Relaxed structures: La3In

Biaxial strain was applied to La3In in the (110) plane. Positive strain is tensile. The atoms and the rest of the lattice relaxed, so that the only stress is the imposed one.

La3In (Pm-3m), -2% biaxial strain in the (110) plane, relaxed in PBE:
{"group": "Cmmm", "cell": {"a": 7.037, "b": 7.299, "c": 4.976}, "sites": [["In", "2a", 0, 0, 0], ["La", "2b", 0, 0.5, 0], ["La", "4f", 0.25, 0.25, 0.5]]}

La3In (Pm-3m), -1% biaxial strain in the (110) plane, relaxed in PBE:
{"group": "Cmmm", "cell": {"a": 7.109, "b": 7.238, "c": 5.027}, "sites": [["In", "2a", 0, 0, 0], ["La", "2b", 0, 0.5, 0], ["La", "4f", 0.25, 0.25, 0.5]]}

La3In (Pm-3m), +1% biaxial strain in the (110) plane, relaxed in PBE:
{"group": "Cmmm", "cell": {"a": 7.127, "b": 7.252, "c": 5.128}, "sites": [["In", "2a", 0, 0, 0], ["La", "2b", 0, 0.5, 0], ["La", "4f", 0.25, 0.25, 0.5]]}

La3In (Pm-3m), +2% biaxial strain in the (110) plane, relaxed in PBE:
{"group": "Cmmm", "cell": {"a": 7.079, "b": 7.324, "c": 5.179}, "sites": [["In", "2a", 0, 0, 0], ["La", "2b", 0, 0.5, 0], ["La", "4f", 0.25, 0.25, 0.5]]}

La3In (Pm-3m), +2% biaxial strain in the (110) plane, other dimensions held, relaxed in PBE:
{"group": "Cmmm", "cell": {"a": 7.181, "b": 7.324, "c": 5.179}, "sites": [["In", "2a", 0, 0, 0], ["La", "2b", 0, 0.5, 0], ["La", "4f", 0.25, 0.25, 0.5]]}
